Relaxed structures: GeSi2

One point defect at a time was put into GeSi2: Ge-on-Si antisite (next to 4 Si); Ge vacancy; H interstitial. The perfect cell has 30 atoms. Its lattice was held, and the atoms relaxed.

A neutral Ge-on-Si antisite (next to 4 Si) in GeSi2 (Imm2), 30-atom cell, relaxed in r2SCAN (VASP):
30
Lattice="-5.8413 5.8485 -2.7516 -5.8413 -5.8485 2.7516 0 7.7981 5.5031" pbc="T T T"
Si -5.841 3.87 -1.36
Si -5.841 1.939 -0.002
Ge -9.737 1.956 -0.004
Ge -1.945 1.956 -0.004
Ge -5.841 5.849 -0.001
Si -7.765 -1.947 1.355
Si -3.917 -1.947 1.355
Si -7.761 1.949 1.357
Si -3.922 1.949 1.357
Si -7.789 5.848 1.378
Si -3.894 5.848 1.378
Ge -7.778 0 2.751
Ge -3.904 0 2.751
Ge -7.786 3.893 2.754
Ge -3.896 3.893 2.754
Ge -7.787 7.799 2.761
Ge -3.896 7.799 2.761
Si -5.841 -3.868 4.146
Si -9.762 3.893 4.11
Si -1.921 3.893 4.11
Si -9.767 7.803 4.112
Si -1.916 7.803 4.112
Si -5.841 0.006 4.164
Si -5.841 3.9 4.163
Si -5.841 7.789 4.167
Si -5.841 -1.941 5.504
Si -5.841 1.954 5.501
Ge -9.738 5.846 5.493
Si -5.841 5.845 5.506
Ge -1.944 5.846 5.493

A neutral Ge-on-Si antisite (next to 4 Si) in GeSi2 (Imm2), 30-atom cell, relaxed in PBEsol (GPAW):
30
Lattice="-5.8498 5.8597 -2.7551 -5.8498 -5.8597 2.7551 0 7.8129 5.5102" pbc="T T T"
Si -5.85 3.874 -1.36
Si -5.85 1.941 -0.003
Ge -9.752 1.961 -0.004
Ge -1.948 1.961 -0.004
Ge -5.85 5.86 -0.001
Si -7.774 -1.95 1.354
Si -3.925 -1.95 1.354
Si -7.769 1.953 1.356
Si -3.93 1.953 1.356
Si -7.801 5.86 1.381
Si -3.899 5.86 1.381
Ge -7.789 0.001 2.754
Ge -3.911 0.001 2.754
Ge -7.797 3.9 2.758
Ge -3.902 3.9 2.758
Ge -7.798 7.815 2.766
Ge -3.901 7.815 2.766
Si -9.779 3.899 4.113
Si -1.921 3.899 4.113
Si -9.785 7.818 4.116
Si -1.914 7.818 4.116
Si -5.85 -3.871 4.154
Si -5.85 0.006 4.174
Si -5.85 3.908 4.172
Si -5.85 7.802 4.177
Si -5.85 -1.943 5.511
Si -5.85 1.959 5.506
Ge -9.753 5.857 5.5
Si -5.85 5.855 5.513
Ge -1.947 5.857 5.5

A neutral Ge vacancy in GeSi2 (Imm2), 30-atom cell, relaxed in r2SCAN (VASP):
29
Lattice="-5.8413 5.8485 -2.7516 -5.8413 -5.8485 2.7516 0 7.7981 5.5031" pbc="T T T"
Si -5.806 3.876 -1.373
Si -5.841 7.788 -1.321
Ge -9.713 1.97 0.015
Si -5.862 1.972 0.01
Ge -1.942 2.004 0.011
Si -5.847 5.792 0.002
Si -3.962 -1.977 1.322
Si -7.766 -1.812 1.39
Si -3.919 1.942 1.371
Si -7.755 2.426 1.377
Si -7.761 5.364 1.357
Si -3.923 5.876 1.368
Ge -7.784 7.557 2.695
Ge -3.892 -0.054 2.753
Ge -7.782 0.259 2.754
Si -11.618 3.896 2.759
Ge -3.957 3.898 2.76
Ge -3.91 7.833 2.768
Si -1.91 3.782 4.103
Si -9.619 3.906 4.089
Si -5.978 3.903 4.144
Si -9.722 7.801 4.107
Si -1.923 7.793 4.128
Si -5.838 0.025 4.177
Si -5.89 7.799 4.17
Si -5.84 1.982 5.517
Ge -9.704 5.846 5.479
Si -5.887 5.843 5.481
Ge -1.945 5.78 5.502

A neutral Ge vacancy in GeSi2 (Imm2), 30-atom cell, relaxed in PBEsol (GPAW):
29
Lattice="-5.8498 5.8597 -2.7551 -5.8498 -5.8597 2.7551 0 7.8129 5.5102" pbc="T T T"
Si -5.807 3.871 -1.367
Si -5.858 7.798 -1.308
Ge -9.712 1.97 0.045
Si -5.889 1.975 0.04
Ge -1.944 2.021 0
Si -5.872 5.789 0.02
Si -3.98 -1.993 1.327
Si -7.776 -1.787 1.377
Si -3.922 1.944 1.38
Si -7.765 2.513 1.448
Si -7.768 5.28 1.421
Si -3.934 5.89 1.373
Ge -7.795 7.543 2.69
Ge -3.881 -0.067 2.773
Ge -7.794 0.287 2.761
Si -11.619 3.902 2.771
Ge -3.972 3.905 2.775
Ge -3.912 7.876 2.753
Si -9.532 3.915 4.006
Si -1.906 3.776 4.108
Si -6.079 3.917 4.076
Si -9.74 7.829 4.104
Si -1.925 7.806 4.13
Si -5.844 0.027 4.191
Si -5.9 7.828 4.177
Si -5.856 2.011 5.506
Ge -9.718 5.84 5.457
Si -5.899 5.843 5.463
Ge -1.949 5.779 5.517

A neutral H interstitial in GeSi2 (Imm2), 30-atom cell, relaxed in r2SCAN (VASP):
31
Lattice="-5.8413 5.8485 -2.7516 -5.8413 -5.8485 2.7516 0 7.7981 5.5031" pbc="T T T"
Si -6.14 3.895 -1.125
Si -5.834 1.891 0.023
Ge -1.923 1.944 -0.023
Ge -9.719 1.956 -0.009
Si -5.85 5.898 0.036
Si -3.896 -1.947 1.339
Si -7.744 1.914 1.343
Si -3.894 1.955 1.337
Si -7.652 -1.951 1.358
Si -11.664 1.952 1.391
Si -3.907 5.837 1.352
Si -7.761 5.867 1.362
Ge -3.872 0.007 2.723
Ge -7.722 3.879 2.698
Ge -3.872 3.894 2.739
Ge -7.74 7.835 2.715
Ge -3.862 7.796 2.734
Ge -7.779 -0.009 2.75
H -4.833 11.695 3.483
Si -9.701 3.84 4.021
Si -9.717 7.866 4.035
Si -5.813 0.003 4.13
Si -1.871 3.913 4.061
Si -5.807 7.793 4.134
Si -1.883 7.803 4.087
Si -5.811 3.891 4.15
Ge -9.338 5.852 5.211
Si -5.805 -1.936 5.459
Si -5.816 1.941 5.474
Si -5.788 5.846 5.474
Ge -1.965 5.85 5.459

A neutral H interstitial in GeSi2 (Imm2), 30-atom cell, relaxed in PBEsol (GPAW):
31
Lattice="-5.8498 5.8597 -2.7551 -5.8498 -5.8597 2.7551 0 7.8129 5.5102" pbc="T T T"
Si -6.157 3.903 -1.117
Si -5.84 1.889 0.023
Ge -1.925 1.946 -0.023
Ge -9.734 1.965 -0.006
Si -5.858 5.915 0.038
Si -3.901 -1.951 1.338
Si -7.752 1.918 1.343
Si -3.902 1.96 1.336
Si -7.656 -1.953 1.364
Si -11.683 1.957 1.396
Si -3.917 5.847 1.356
Si -7.773 5.877 1.363
Ge -3.876 0.007 2.722
Ge -7.732 3.887 2.701
Ge -3.882 3.9 2.745
Ge -7.753 7.848 2.719
Ge -3.87 7.808 2.739
Ge -7.793 -0.007 2.757
H -4.825 11.718 3.51
Si -9.722 3.84 4.021
Si -9.74 7.889 4.037
Si -5.82 0.004 4.134
Si -1.871 3.918 4.061
Si -5.817 7.804 4.142
Si -1.884 7.819 4.087
Si -5.823 3.899 4.162
Ge -9.339 5.864 5.207
Si -5.815 -1.938 5.461
Si -5.828 1.943 5.478
Si -5.794 5.856 5.48
Ge -1.967 5.86 5.457
